Relaxed structures: HfNiAl5

In HfNiAl5, one Hf atom in 4 was replaced by Sc, Ti or Zr. All runs used one cell of 28 atoms, in which the atoms and the lattice relaxed.

Sc substituting for Hf in HfNiAl5 (P4/mmm), 1 in 4, relaxed in r2SCAN:
{"group": "I4/mmm", "cell": {"a": 8.207, "c": 13.256}, "sites": [["Al", "8h", 0.2499, 0.2499, 0], ["Al", "16n", 0, 0.2498, 0.1506], ["Al", "16n", 0, 0.2503, 0.3493], ["Hf", "2b", 0, 0, 0.5], ["Hf", "4c", 0, 0.5, 0], ["Ni", "4d", 0, 0.5, 0.25], ["Ni", "4e", 0, 0, 0.2503], ["Sc", "2a", 0, 0, 0]]}

Sc substituting for Hf in HfNiAl5 (P4/mmm), 1 in 4, relaxed in PBEsol:
{"group": "I4/mmm", "cell": {"a": 8.189, "c": 13.232}, "sites": [["Al", "8h", 0.2498, 0.2498, 0], ["Al", "16n", 0, 0.2497, 0.1503], ["Al", "16n", 0, 0.2503, 0.3495], ["Hf", "2b", 0, 0, 0.5], ["Hf", "4c", 0, 0.5, 0], ["Ni", "4d", 0, 0.5, 0.25], ["Ni", "4e", 0, 0, 0.2503], ["Sc", "2a", 0, 0, 0]]}

Sc substituting for Hf in HfNiAl5 (P4/mmm), 1 in 4, relaxed in r2SCAN+rVV10:
{"group": "I4/mmm", "cell": {"a": 8.193, "c": 13.231}, "sites": [["Al", "8h", 0.2499, 0.2499, 0], ["Al", "16n", 0, 0.2498, 0.1505], ["Al", "16n", 0, 0.2503, 0.3493], ["Hf", "2b", 0, 0, 0.5], ["Hf", "4c", 0, 0.5, 0], ["Ni", "4d", 0, 0.5, 0.25], ["Ni", "4e", 0, 0, 0.2504], ["Sc", "2a", 0, 0, 0]]}

Ti substituting for Hf in HfNiAl5 (P4/mmm), 1 in 4, relaxed in r2SCAN:
{"group": "I4/mmm", "cell": {"a": 8.17, "c": 13.21}, "sites": [["Al", "8h", 0.2478, 0.2478, 0], ["Al", "16n", 0, 0.2474, 0.1493], ["Al", "16n", 0, 0.2507, 0.349], ["Hf", "2b", 0, 0, 0.5], ["Hf", "4c", 0, 0.5, 0], ["Ni", "4d", 0, 0.5, 0.25], ["Ni", "4e", 0, 0, 0.251], ["Ti", "2a", 0, 0, 0]]}

Ti substituting for Hf in HfNiAl5 (P4/mmm), 1 in 4, relaxed in PBEsol:
{"group": "I4/mmm", "cell": {"a": 8.152, "c": 13.195}, "sites": [["Al", "8h", 0.2478, 0.2478, 0], ["Al", "16n", 0, 0.2474, 0.1491], ["Al", "16n", 0, 0.2506, 0.3492], ["Hf", "2b", 0, 0, 0.5], ["Hf", "4c", 0, 0.5, 0], ["Ni", "4d", 0, 0.5, 0.25], ["Ni", "4e", 0, 0, 0.2509], ["Ti", "2a", 0, 0, 0]]}

Ti substituting for Hf in HfNiAl5 (P4/mmm), 1 in 4, relaxed in r2SCAN+rVV10:
{"group": "I4/mmm", "cell": {"a": 8.154, "c": 13.192}, "sites": [["Al", "8h", 0.2478, 0.2478, 0], ["Al", "16n", 0, 0.2474, 0.1493], ["Al", "16n", 0, 0.2507, 0.349], ["Hf", "2b", 0, 0, 0.5], ["Hf", "4c", 0, 0.5, 0], ["Ni", "4d", 0, 0.5, 0.25], ["Ni", "4e", 0, 0, 0.2511], ["Ti", "2a", 0, 0, 0]]}

Zr substituting for Hf in HfNiAl5 (P4/mmm), 1 in 4, relaxed in r2SCAN:
{"group": "I4/mmm", "cell": {"a": 8.201, "c": 13.287}, "sites": [["Al", "8h", 0.2492, 0.2492, 0.5], ["Al", "16n", 0, 0.2499, 0.3492], ["Al", "16n", 0, 0.2506, 0.1511], ["Hf", "2b", 0, 0, 0.5], ["Hf", "4c", 0, 0.5, 0], ["Ni", "4d", 0, 0.5, 0.25], ["Ni", "4e", 0, 0, 0.2497], ["Zr", "2a", 0, 0, 0]]}

Zr substituting for Hf in HfNiAl5 (P4/mmm), 1 in 4, relaxed in PBEsol:
{"group": "I4/mmm", "cell": {"a": 8.181, "c": 13.27}, "sites": [["Al", "8h", 0.2493, 0.2493, 0.5], ["Al", "16n", 0, 0.2499, 0.3493], ["Al", "16n", 0, 0.2505, 0.1509], ["Hf", "2b", 0, 0, 0.5], ["Hf", "4c", 0, 0.5, 0], ["Ni", "4d", 0, 0.5, 0.25], ["Ni", "4e", 0, 0, 0.2496], ["Zr", "2a", 0, 0, 0]]}

Zr substituting for Hf in HfNiAl5 (P4/mmm), 1 in 4, relaxed in r2SCAN+rVV10:
{"group": "I4/mmm", "cell": {"a": 8.185, "c": 13.267}, "sites": [["Al", "8h", 0.2492, 0.2492, 0.5], ["Al", "16n", 0, 0.2499, 0.3492], ["Al", "16n", 0, 0.2506, 0.1511], ["Hf", "2b", 0, 0, 0.5], ["Hf", "4c", 0, 0.5, 0], ["Ni", "4d", 0, 0.5, 0.25], ["Ni", "4e", 0, 0, 0.2497], ["Zr", "2a", 0, 0, 0]]}
